Trigonal K2CdSnCl6 from first principles

This crystal was modelled from Rb2CdSnCl6 (R-3) by replacing Rb by K.

How was it computed?
The geometry is from HSE06 (our DFT code, 420 eV cutoff) under symmetry constraints. Values from r2SCAN (our DFT code), the hybrid HISS+SOC (our DFT code) and the machine-learned potential PET-OMAD-S follow a separate relaxation.

Computing times, on virtual CPUs of a shared AMD EPYC server
Method | k-points | One run
HSE06 (our DFT code) | 4×4×4 | 69 s on 2 CPUs
r2SCAN (our DFT code) | 4×4×4 | 36 s on 1 CPU
SCAN (GPAW) | 4×4×4 | not given
TASK (VASP) | 4×4×4 | not given
HISS+SOC (our DFT code) | 2×2×2 | 2.2 min on 2 CPUs
PET-OMAD-S | n/a | under 1 s on 1 CPU
One run is the wall time to compute the 10-atom cell from scratch, at fixed geometry with those k-points, plus any analysis of its bands, orbitals and charges, which differs between methods. Semilocal runs correct the energies, forces and stresses of HISS+SOC (our DFT code) for a coarse k-mesh, and a single run's time leaves them out.

HISS is a doubly range-separated hybrid on PBE, with exact exchange only at middle range.

Where are the atoms?
{"space_group": "R-3 (No. 148, hexagonal axes)", "abc_angstrom": [7.56, 7.56, 18.191], "angles": [90, 90, 120], "sites": [["Cl", "18f", 0.069, 0.314, 0.0841], ["K", "6c", 0, 0, 0.2264], ["Cd", "3a", 0, 0, 0], ["Sn", "3b", 0, 0, 0.5]]}

K has 6 Cl at 3.14 to 3.37 Å; Cd has 6 Cl at 2.65 Å; Sn has 6 Cl at 2.83 Å.

What does the calculation predict?
Property | Method and value
Band gap (eV) | HSE06 gives 3.21, r2SCAN gives 2.70, HISS+SOC gives 3.60
Formation energy (eV/atom) | HSE06 gives −1.520, r2SCAN gives −1.650, PET-OMAD-S gives −1.451
Volume per atom (Å³) | HSE06 gives 30.01, r2SCAN gives 29.51, HISS+SOC gives 29.59, PET-OMAD-S gives 28.79
Bulk modulus (GPa) | HISS+SOC gives 28, PET-OMAD-S gives 27
Harmonic-mean electron mass (m_e) | r2SCAN gives 0.463, HISS+SOC gives 0.462
Harmonic-mean hole mass (m_e) | r2SCAN gives 0.93, HISS+SOC gives 0.85

In HSE06 the gap is indirect.

What is known of its stability?
At 0 K, HSE06 finds no imaginary vibration at the zone centre.